Relaxed structures: Zr2AgAl

A uniaxial stress strained Zr2AgAl along [110]. Positive strain is tensile. The atoms and the rest of the lattice relaxed, so that the only stress is the imposed one.

Zr2AgAl (P4/mmm), relaxed in MS-B86bl (VASP):
{"group": "P4/mmm", "cell": {"a": 3.072, "c": 8.227}, "sites": [["Ag", "1c", 0.5, 0.5, 0], ["Al", "1d", 0.5, 0.5, 0.5], ["Zr", "2g", 0, 0, 0.2535]]}

Zr2AgAl (P4/mmm), relaxed in r2SCAN+SOC (our DFT code):
{"group": "P4/mmm", "cell": {"a": 3.065, "c": 8.244}, "sites": [["Ag", "1c", 0.5, 0.5, 0], ["Al", "1d", 0.5, 0.5, 0.5], ["Zr", "2g", 0, 0, 0.2552]]}

Zr2AgAl (P4/mmm), relaxed in HSE06 (our DFT code):
{"group": "P4/mmm", "cell": {"a": 3.089, "c": 8.134}, "sites": [["Ag", "1c", 0.5, 0.5, 0], ["Al", "1d", 0.5, 0.5, 0.5], ["Zr", "2g", 0, 0, 0.2554]]}

Zr2AgAl (P4/mmm), relaxed in AM05 (SIESTA):
{"group": "P4/mmm", "cell": {"a": 3.034, "c": 8.188}, "sites": [["Ag", "1c", 0.5, 0.5, 0], ["Al", "1d", 0.5, 0.5, 0.5], ["Zr", "2g", 0, 0, 0.2547]]}

Zr2AgAl (P4/mmm), +0.5% uniaxial strain along [110], relaxed in r2SCAN (our DFT code):
{"group": "Cmmm", "cell": {"a": 4.33, "b": 4.356, "c": 8.227}, "sites": [["Ag", "2b", 0, 0.5, 0], ["Al", "2c", 0, 0.5, 0.5], ["Zr", "4k", 0, 0, 0.2551]]}

Zr2AgAl (P4/mmm), +0.5% uniaxial strain along [110], relaxed in PBEsol (our DFT code):
{"group": "Cmmm", "cell": {"a": 4.281, "b": 4.306, "c": 8.179}, "sites": [["Ag", "2b", 0, 0.5, 0], ["Al", "2c", 0, 0.5, 0.5], ["Zr", "4k", 0, 0, 0.2538]]}

Zr2AgAl (P4/mmm), +0.5% uniaxial strain along [110], relaxed in MS-B86bl (VASP):
{"group": "Cmmm", "cell": {"a": 4.34, "b": 4.366, "c": 8.209}, "sites": [["Ag", "2b", 0, 0.5, 0], ["Al", "2c", 0, 0.5, 0.5], ["Zr", "4k", 0, 0, 0.2535]]}

Zr2AgAl (P4/mmm), +0.5% uniaxial strain along [110], relaxed in r2SCAN+SOC (our DFT code):
{"group": "Cmmm", "cell": {"a": 4.331, "b": 4.356, "c": 8.224}, "sites": [["Ag", "2b", 0, 0.5, 0], ["Al", "2c", 0, 0.5, 0.5], ["Zr", "4k", 0, 0, 0.2551]]}

Zr2AgAl (P4/mmm), +0.5% uniaxial strain along [110], relaxed in HSE06 (our DFT code):
{"group": "Cmmm", "cell": {"a": 4.371, "b": 4.39, "c": 8.102}, "sites": [["Ag", "2b", 0, 0.5, 0], ["Al", "2c", 0, 0.5, 0.5], ["Zr", "4k", 0, 0, 0.2552]]}

Zr2AgAl (P4/mmm), +1% uniaxial strain along [110], relaxed in r2SCAN (our DFT code):
{"group": "Cmmm", "cell": {"a": 4.327, "b": 4.377, "c": 8.208}, "sites": [["Ag", "2b", 0, 0.5, 0], ["Al", "2c", 0, 0.5, 0.5], ["Zr", "4k", 0, 0, 0.2551]]}

Zr2AgAl (P4/mmm), +1% uniaxial strain along [110], relaxed in PBEsol (our DFT code):
{"group": "Cmmm", "cell": {"a": 4.277, "b": 4.328, "c": 8.161}, "sites": [["Ag", "2b", 0, 0.5, 0], ["Al", "2c", 0, 0.5, 0.5], ["Zr", "4k", 0, 0, 0.2537]]}

Zr2AgAl (P4/mmm), +1% uniaxial strain along [110], relaxed in MS-B86bl (VASP):
{"group": "Cmmm", "cell": {"a": 4.336, "b": 4.388, "c": 8.192}, "sites": [["Ag", "2b", 0, 0.5, 0], ["Al", "2c", 0, 0.5, 0.5], ["Zr", "4k", 0, 0, 0.2534]]}

Zr2AgAl (P4/mmm), +1% uniaxial strain along [110], relaxed in r2SCAN+SOC (our DFT code):
{"group": "Cmmm", "cell": {"a": 4.328, "b": 4.378, "c": 8.205}, "sites": [["Ag", "2b", 0, 0.5, 0], ["Al", "2c", 0, 0.5, 0.5], ["Zr", "4k", 0, 0, 0.255]]}

Zr2AgAl (P4/mmm), +1% uniaxial strain along [110], relaxed in HSE06 (our DFT code):
{"group": "Cmmm", "cell": {"a": 4.374, "b": 4.412, "c": 8.07}, "sites": [["Ag", "2b", 0, 0.5, 0], ["Al", "2c", 0, 0.5, 0.5], ["Zr", "4k", 0, 0, 0.2551]]}

Zr2AgAl (P4/mmm), +1.5% uniaxial strain along [110], relaxed in r2SCAN (our DFT code):
{"group": "Cmmm", "cell": {"a": 4.323, "b": 4.399, "c": 8.189}, "sites": [["Ag", "2b", 0, 0.5, 0], ["Al", "2c", 0, 0.5, 0.5], ["Zr", "4k", 0, 0, 0.255]]}

Zr2AgAl (P4/mmm), +1.5% uniaxial strain along [110], relaxed in PBEsol (our DFT code):
{"group": "Cmmm", "cell": {"a": 4.273, "b": 4.349, "c": 8.143}, "sites": [["Ag", "2b", 0, 0.5, 0], ["Al", "2c", 0, 0.5, 0.5], ["Zr", "4k", 0, 0, 0.2537]]}

Zr2AgAl (P4/mmm), +1.5% uniaxial strain along [110], relaxed in LDA (VASP):
{"group": "Cmmm", "cell": {"a": 4.23, "b": 4.306, "c": 8.103}, "sites": [["Ag", "2b", 0, 0.5, 0], ["Al", "2c", 0, 0.5, 0.5], ["Zr", "4k", 0, 0, 0.253]]}

Zr2AgAl (P4/mmm), +1.5% uniaxial strain along [110], relaxed in MS-B86bl (VASP):
{"group": "Cmmm", "cell": {"a": 4.331, "b": 4.409, "c": 8.179}, "sites": [["Ag", "2b", 0, 0.5, 0], ["Al", "2c", 0, 0.5, 0.5], ["Zr", "4k", 0, 0, 0.2534]]}

Zr2AgAl (P4/mmm), +1.5% uniaxial strain along [110], relaxed in r2SCAN+SOC (our DFT code):
{"group": "Cmmm", "cell": {"a": 4.324, "b": 4.4, "c": 8.185}, "sites": [["Ag", "2b", 0, 0.5, 0], ["Al", "2c", 0, 0.5, 0.5], ["Zr", "4k", 0, 0, 0.255]]}

Zr2AgAl (P4/mmm), +1.5% uniaxial strain along [110], relaxed in AM05 (SIESTA):
{"group": "Cmmm", "cell": {"a": 4.278, "b": 4.354, "c": 8.134}, "sites": [["Ag", "2b", 0, 0.5, 0], ["Al", "2c", 0, 0.5, 0.5], ["Zr", "4k", 0, 0, 0.2544]]}

Zr2AgAl (P4/mmm), +1.5% uniaxial strain along [110], other dimensions held, relaxed in r2SCAN (our DFT code):
{"group": "Cmmm", "cell": {"a": 4.334, "b": 4.399, "c": 8.247}, "sites": [["Ag", "2b", 0, 0.5, 0], ["Al", "2c", 0, 0.5, 0.5], ["Zr", "4k", 0, 0, 0.2551]]}

Zr2AgAl (P4/mmm), +1.5% uniaxial strain along [110], other dimensions held, relaxed in PBEsol (our DFT code):
{"group": "Cmmm", "cell": {"a": 4.285, "b": 4.349, "c": 8.198}, "sites": [["Ag", "2b", 0, 0.5, 0], ["Al", "2c", 0, 0.5, 0.5], ["Zr", "4k", 0, 0, 0.2537]]}

Zr2AgAl (P4/mmm), +1.5% uniaxial strain along [110], other dimensions held, relaxed in MS-B86bl (VASP):
{"group": "Cmmm", "cell": {"a": 4.344, "b": 4.409, "c": 8.227}, "sites": [["Ag", "2b", 0, 0.5, 0], ["Al", "2c", 0, 0.5, 0.5], ["Zr", "4k", 0, 0, 0.2534]]}

Zr2AgAl (P4/mmm), +1.5% uniaxial strain along [110], other dimensions held, relaxed in r2SCAN+SOC (our DFT code):
{"group": "Cmmm", "cell": {"a": 4.335, "b": 4.4, "c": 8.244}, "sites": [["Ag", "2b", 0, 0.5, 0], ["Al", "2c", 0, 0.5, 0.5], ["Zr", "4k", 0, 0, 0.2551]]}

Zr2AgAl (P4/mmm), +1.5% uniaxial strain along [110], other dimensions held, relaxed in HSE06 (our DFT code):
{"group": "Cmmm", "cell": {"a": 4.368, "b": 4.434, "c": 8.134}, "sites": [["Ag", "2b", 0, 0.5, 0], ["Al", "2c", 0, 0.5, 0.5], ["Zr", "4k", 0, 0, 0.2553]]}
